Computed properties of In4Ge2TeS (I-4)

In4Ge2TeS was built from In2GeTe (I-42d) by replacing 50% of the Te by S in an ordered pattern.

Method
The geometry is from HSE06 (our DFT code, 420 eV cutoff) under symmetry constraints. Single-point runs followed with G0W0@HSE06 (VASP). Values from r2SCAN (our DFT code) follow a separate relaxation.

Computing times, on virtual CPUs of a shared AMD EPYC server
Method | k-points | One run
HSE06 (our DFT code) | 5×5×5 | 64 s on 4 CPUs
r2SCAN (our DFT code) | 5×5×5 | 65 s on 1 CPU
r2SCAN+rVV10 (VASP) | 5×5×5 | not given
HISS+SOC (our DFT code) | 3×3×3 | 3 min on 4 CPUs
G0W0@HSE06 (VASP) | 3×3×3 | not given
evGW0@r2SCAN (VASP) | 3×3×3 | not given
One run is the wall time to compute the 8-atom cell from scratch, at fixed geometry with those k-points, plus any analysis of its bands, orbitals and charges, which differs between methods. Semilocal runs correct the energies, forces and stresses of HISS+SOC (our DFT code) for a coarse k-mesh, and a single run's time leaves them out.

The G0W0@HSE06 gap is rough, as its basis and k-mesh aren't fully converged. Spin-orbit coupling is left out of the properties listed below, though the crystal holds Te. The formation energy's elemental references include the S8 molecule.

Structure
data_In4Ge2TeS
_symmetry_space_group_name_H-M 'I-4'
_symmetry_Int_Tables_number 82
_cell_length_a 6.212
_cell_length_b 6.212
_cell_length_c 12.556
_cell_angle_alpha 90
_cell_angle_beta 90
_cell_angle_gamma 90
loop_
_atom_site_label
_atom_site_fract_x
_atom_site_fract_y
_atom_site_fract_z
Ge1 0 0.5 0.25
Ge2 0 0 0
In1 0.2673 0.2746 0.3685
S1 0.5 0 0.25
Te1 0 0 0.5

In has 2 Ge at 2.60 to 2.63, 1 S at 2.69 and 1 Te at 2.90 Å.

Properties
Band gap (eV): HSE06 gives 0.39, G0W0@HSE06 gives 0.52, r2SCAN gives 0.16
Formation energy (eV/atom): HSE06 gives −0.238, r2SCAN gives −0.284
Volume per atom (Å³): HSE06 gives 30.29, r2SCAN gives 30.23

The self-consistent evGW0@r2SCAN in the program VASP gives a band gap of 0.39 eV. SOGGA in the program VASP disagrees on the formation energy, giving −0.100 eV/atom.

Stability
At 0 K, HSE06 finds no imaginary vibration at the zone centre. Its HSE06 energy of mixing from In2GeTe and In2GeS in the I-42d structure is +17 meV/atom.